Relaxed structures: Tl2SbBi

In Tl2SbBi, one Bi atom in 8 was replaced by S or Se. All runs used one cell of 32 atoms, in which the atoms and the lattice relaxed.

Tl2SbBi (P4/mmm), relaxed in PBEsol (VASP):
{"group": "P4/mmm", "cell": {"a": 4.666, "c": 5.371}, "sites": [["Bi", "1b", 0, 0, 0.5], ["Sb", "1d", 0.5, 0.5, 0.5], ["Tl", "2f", 0, 0.5, 0]]}

S substituting for Bi in Tl2SbBi (P4/mmm), 1 in 8, relaxed in PBEsol (VASP):
{"group": "I4/mmm", "cell": {"a": 13.177, "c": 10.592}, "sites": [["Bi", "2a", 0, 0, 0], ["Bi", "4c", 0, 0.5, 0], ["Bi", "8h", 0.2468, 0.2468, 0], ["S", "2b", 0, 0, 0.5], ["Sb", "8i", 0, 0.2492, 0], ["Sb", "8j", 0, 0.2505, 0.5], ["Tl", "16k", 0.1256, 0.3744, 0.25], ["Tl", "16m", 0.1222, 0.1222, 0.2635]]}

Se substituting for Bi in Tl2SbBi (P4/mmm), 1 in 8, relaxed in PBEsol (VASP):
{"group": "I4/mmm", "cell": {"a": 13.172, "c": 10.656}, "sites": [["Bi", "2a", 0, 0, 0], ["Bi", "4c", 0, 0.5, 0], ["Bi", "8h", 0.2481, 0.2481, 0], ["Sb", "8i", 0, 0.2499, 0], ["Sb", "8j", 0, 0.2495, 0.5], ["Se", "2b", 0, 0, 0.5], ["Tl", "16k", 0.1253, 0.3747, 0.25], ["Tl", "16m", 0.1234, 0.1234, 0.2581]]}
